Relaxed structures: Li2PtH4

In Li2PtH4, one Pt atom in 4 was replaced by Cu, Ag or In. All runs used one cell of 28 atoms, in which the atoms and the lattice relaxed.

Li2PtH4 (I4/mmm), relaxed in PBEsol (GPAW):
{"group": "I4/mmm", "cell": {"a": 4.751, "c": 5.735}, "sites": [["H", "8h", 0.245, 0.245, 0], ["Li", "4d", 0, 0.5, 0.25], ["Pt", "2a", 0, 0, 0]]}

Li2PtH4 (I4/mmm), relaxed in LAK (VASP):
{"group": "I4/mmm", "cell": {"a": 4.834, "c": 5.864}, "sites": [["H", "8h", 0.2403, 0.2403, 0], ["Li", "4d", 0, 0.5, 0.25], ["Pt", "2a", 0, 0, 0]]}

Cu substituting for Pt in Li2PtH4 (I4/mmm), 1 in 4, relaxed in PBEsol (GPAW):
{"group": "I4/mmm", "cell": {"a": 6.674, "c": 11.303}, "sites": [["Cu", "2a", 0, 0, 0], ["H", "8i", 0, 0.2336, 0], ["H", "8j", 0, 0.2479, 0.5], ["H", "16n", 0, 0.2526, 0.2482], ["Li", "16m", 0.2454, 0.2454, 0.375], ["Pt", "2b", 0, 0, 0.5], ["Pt", "4d", 0, 0.5, 0.25]]}

Cu substituting for Pt in Li2PtH4 (I4/mmm), 1 in 4, relaxed in PBE (SIESTA):
{"group": "I4/mmm", "cell": {"a": 6.745, "c": 11.533}, "sites": [["Cu", "2a", 0, 0, 0], ["H", "8i", 0, 0.2316, 0], ["H", "8j", 0, 0.2467, 0.5], ["H", "16n", 0, 0.2539, 0.2482], ["Li", "16m", 0.2454, 0.2454, 0.3753], ["Pt", "2b", 0, 0, 0.5], ["Pt", "4d", 0, 0.5, 0.25]]}

Ag substituting for Pt in Li2PtH4 (I4/mmm), 1 in 4, relaxed in PBEsol (GPAW):
{"group": "I4/mmm", "cell": {"a": 6.744, "c": 11.374}, "sites": [["Ag", "2a", 0, 0, 0], ["H", "8i", 0, 0.2505, 0], ["H", "8j", 0, 0.2453, 0.5], ["H", "16n", 0, 0.2549, 0.2478], ["Li", "16m", 0.2401, 0.2401, 0.3733], ["Pt", "2b", 0, 0, 0.5], ["Pt", "4d", 0, 0.5, 0.25]]}

Ag substituting for Pt in Li2PtH4 (I4/mmm), 1 in 4, relaxed in LAK (VASP):
{"group": "I4/mmm", "cell": {"a": 6.896, "c": 11.638}, "sites": [["Ag", "2a", 0, 0, 0], ["H", "8i", 0, 0.2535, 0], ["H", "8j", 0, 0.2391, 0.5], ["H", "16n", 0, 0.2613, 0.2492], ["Li", "16m", 0.2393, 0.2393, 0.376], ["Pt", "2b", 0, 0, 0.5], ["Pt", "4d", 0, 0.5, 0.25]]}

Ag substituting for Pt in Li2PtH4 (I4/mmm), 1 in 4, relaxed in PBE (SIESTA):
{"group": "I4/mmm", "cell": {"a": 6.825, "c": 11.627}, "sites": [["Ag", "2a", 0, 0, 0], ["H", "8i", 0, 0.2532, 0], ["H", "8j", 0, 0.2439, 0.5], ["H", "16n", 0, 0.2569, 0.2488], ["Li", "16m", 0.2399, 0.2399, 0.375], ["Pt", "2b", 0, 0, 0.5], ["Pt", "4d", 0, 0.5, 0.25]]}

In substituting for Pt in Li2PtH4 (I4/mmm), 1 in 4, relaxed in PBEsol (GPAW):
28
Lattice="-4.732 -4.732 -0.0052 -4.7325 4.7325 0 -4.7354 -0.0029 -6.2164" pbc="T T T"
H -8.303 -1.175 -6.19
Pt -9.474 -0.004 -6.216
In -4.74 -0.002 -6.214
H -10.645 1.167 -6.19
H -5.809 1.068 -5.29
H -8.402 3.66 -5.29
Li -9.5 -2.147 -4.525
Li -11.617 -0.03 -4.525
Li -7.327 0.025 -4.527
Li -9.445 2.143 -4.527
H -8.275 -3.538 -3.154
H -5.937 -1.2 -3.157
H -8.273 1.197 -3.154
H -5.937 -3.538 -3.063
Pt -7.106 -2.369 -3.109
H -8.275 -1.2 -3.063
H -3.54 -1.202 -3.067
H -5.94 1.197 -3.067
Pt -7.107 2.363 -3.107
H -5.94 3.53 -3.139
Li -4.714 -2.145 -1.692
Li -6.882 0.024 -1.692
Li -2.593 -0.032 -1.688
Li -4.769 2.144 -1.688
H -8.401 1.069 -0.931
H -5.81 3.659 -0.913
H -5.91 -1.172 -0.028
H -3.567 1.17 -0.025

In substituting for Pt in Li2PtH4 (I4/mmm), 1 in 4, relaxed in PBE (SIESTA):
28
Lattice="-4.8043 -4.8043 -0.003 -4.8044 4.8044 0 -4.806 -0.0016 -6.3662" pbc="T T T"
Pt -9.617 -0.003 -6.365
In -4.813 -0.003 -6.364
H -8.439 -1.181 -6.336
H -10.794 1.175 -6.336
H -5.886 1.071 -5.418
H -8.543 3.728 -5.418
Li -9.654 -2.166 -4.628
Li -11.78 -0.04 -4.628
Li -7.453 0.037 -4.627
Li -9.577 2.16 -4.627
H -8.389 -3.58 -3.222
Pt -7.213 -2.404 -3.183
H -6.038 -1.228 -3.219
H -8.387 1.227 -3.232
Pt -7.213 2.401 -3.181
H -6.039 3.575 -3.229
H -6.038 -3.58 -3.145
H -8.389 -1.228 -3.145
H -6.039 1.227 -3.132
H -8.387 3.575 -3.132
Li -4.773 -2.164 -1.736
Li -6.974 0.037 -1.736
Li -2.647 -0.04 -1.735
Li -4.85 2.162 -1.735
H -8.541 1.073 -0.945
H -5.884 3.73 -0.944
H -5.988 -1.179 -0.03
H -3.633 1.177 -0.026
